Crystal record: Zr4Ta3Nb4VN4 (I4mm)

Zr4Ta3Nb4VN4 was built from ZrTa2N (P4/nmm) by making a 1 + 1 superlattice of Ta and Nb (100) planes (on the ordered crystal's own axes), then replacing 25% of the Ta by V in an ordered pattern.

How was it computed?
r2SCAN: meta-GGA DFT (VASP), gave the structure
PBEsol: plane-wave DFT (Quantum ESPRESSO), relaxed for itself
SevenNet-l3i5: machine-learned potential, relaxed for itself

Computing times, on virtual CPUs of a shared Intel Xeon server
Method | k-points | One run
r2SCAN (VASP) | 7×7×7 | not given
PBEsol (Quantum ESPRESSO) | 7×7×7 | 4.6 min on 16 CPUs
SevenNet-l3i5 | n/a | under 1 s on 1 CPU
PBEsol+DMFT (w2dynamics) | 8×8×8 | not given
One run is the wall time to compute the 16-atom cell from scratch, at fixed geometry with those k-points, plus any analysis of its bands, orbitals and charges, which differs between methods. DMFT's k-points and times are for primitive cells, which can have fewer atoms, and one run covers its bands and all the iterations of its loop.

The density of states is a broadened average over interpolated bands, and can be 20% or more from the value at the Fermi level itself.

Where are the atoms?
The crystal is tetragonal, I4mm (No. 107), with a = 4.666 Å, c = 22.232 Å. Its sites are N 4b (0, 1/2, 0.1996), 2a (0, 0, 0.8001), 2a (0, 0, 0.2998); Zr 4b (0, 1/2, 0.3000), 2a (0, 0, 0.2007), 2a (0, 0, 0.6999); Nb 4b (0, 1/2, 0.4647), 4b (0, 1/2, 0.1040); V 2a (0, 0, 0.0353); Ta 2a (0, 0, 0.5373), 2a (0, 0, 0.8957), 2a (0, 0, 0.3944).

What does the calculation predict?
Property | r2SCAN | PBEsol | SevenNet-l3i5
Formation energy (eV/atom) | −0.947 | −0.935 | −0.801
Volume per atom (Å³) | 15.13 | 14.74 | 15.42
Bulk modulus (GPa) | n/a | n/a | 201
Density of states within 0.4 eV of E_F (states/eV per atom) | 0.68 | 0.72 | n/a

It has no band gap in r2SCAN. Dynamical mean-field theory (PBEsol+DMFT in w2dynamics; U = 3.1 eV and J = 0.48 eV on Nb d; U = 5.8 eV and J = 0.64 eV on V d; a static U of 6 eV on N p) describes the paramagnet at 600 K. Such results depend on U and J, and some true Mott insulators stay metals. The paramagnet is a Fermi liquid. It has a mass enhancement of 1.1 and no large unscreened d moment.

What is known of its stability?
At 0 K, SevenNet-l3i5 finds no imaginary vibration in a supercell of 64 atoms. Its r2SCAN energy of mixing from ZrTaNbN and ZrNbVN in the P4mm structure is +16 meV/atom.